Crystal record: LiNaMoSe4 (I-4)

This crystal was modelled from LiAgMoO4 (I-4) by replacing Ag by Na, then replacing O by Se.

We optimised the atoms and lattice with plane-wave r2SCAN in our DFT code, keeping the symmetry. We then ran the hybrid HSE06 (VASP) on the result. For comparison we relaxed it with PBEsol (our DFT code) and the machine-learned potential PET-MAD-S 1.6.

Computing times, on virtual CPUs of a shared AMD EPYC server
Method | k-points | One run
r2SCAN (our DFT code) | 5×5×5 | 71 s on 1 CPU
PBEsol (our DFT code) | 5×5×5 | 60 s on 1 CPU
r2SCAN+D3(BJ) (our DFT code) | 5×5×5 | 31 s on 1 CPU
TASK (VASP) | 5×5×5 | not given
r2SCAN50 (VASP) | 3×3×3 | not given
HSE06 (VASP) | 3×3×3 | not given
PET-MAD-S 1.6 | n/a | under 1 s on 1 CPU
One run is the wall time to compute the 7-atom cell from scratch, at fixed geometry with those k-points, plus any analysis of its bands, orbitals and charges, which differs between methods.

Tetragonal, I-4 (No. 82), with a = 6.403 Å, c = 10.996 Å
Li 2a (0, 0, 0)
Se 8g (0.309, 0.235, 0.3646)
Mo 2d (1/2, 0, 1/4)
Na 2b (0, 0, 1/2)

Na has 4 Se at 2.90 Å; Li has 4 Se at 2.57 Å; Mo has 4 Se at 2.32 Å.

At 0 K, r2SCAN finds a vibration that is very soft or unstable.

Property | r2SCAN | HSE06 | PBEsol | PET-MAD-S 1.6
Band gap (eV) | 1.25 | 1.75 | 1.06 | n/a
Formation energy (eV/atom) | −0.749 | n/a | −0.538 | n/a
Volume per atom (Å³) | 32.20 | n/a | 30.99 | 32.10
Harmonic-mean electron mass (m_e) | 1.164 | n/a | 1.153 | n/a
Harmonic-mean hole mass (m_e) | 1.50 | n/a | 1.50 | n/a
Mean electronic permittivity | 4.35 | n/a | 4.93 | n/a
Highest TO phonon at Γ (cm⁻¹) | 350 | n/a | 349 | 357

In r2SCAN the gap is indirect; the valence edge is mainly Se p; the conduction edge is mainly Mo d. r2SCAN50 typically makes a semiconductor's gap 2.2 eV too wide. The hybrid r2SCAN50 in the program VASP disagrees on the band gap, giving 4.06 eV. TASK in the program VASP disagrees on the harmonic-mean electron mass, giving 1.557 m_e.